Relaxed structures: NbMo3Se8

In NbMo3Se8, every Mo atom was replaced by Sn or W. Each began in the structure of NbMo3Se8, and the atoms and the lattice relaxed within its symmetry.

NbW3Se8 (P-6m2), relaxed in PBE+D3(BJ):
{"group": "P-6m2", "cell": {"a": 3.313, "c": 25.424}, "sites": [["Nb", "1f", "2/3", "1/3", 0.5], ["Se", "2h", "1/3", "2/3", 0.0657], ["Se", "2h", "1/3", "2/3", 0.4323], ["Se", "2i", "2/3", "1/3", 0.1844], ["Se", "2i", "2/3", "1/3", 0.3158], ["W", "1e", "2/3", "1/3", 0], ["W", "2h", "1/3", "2/3", 0.2501]]}

NbSn3Se8 (P-6m2), held on the lattice of NbMo3Se8, relaxed in PBE+D3(BJ):
{"group": "P-6m2", "cell": {"a": 3.313, "c": 25.321}, "sites": [["Nb", "1f", "2/3", "1/3", 0.5], ["Se", "2h", "1/3", "2/3", 0.0828], ["Se", "2h", "1/3", "2/3", 0.4325], ["Se", "2i", "2/3", "1/3", 0.168], ["Se", "2i", "2/3", "1/3", 0.3277], ["Sn", "1e", "2/3", "1/3", 0], ["Sn", "2h", "1/3", "2/3", 0.2506]]}
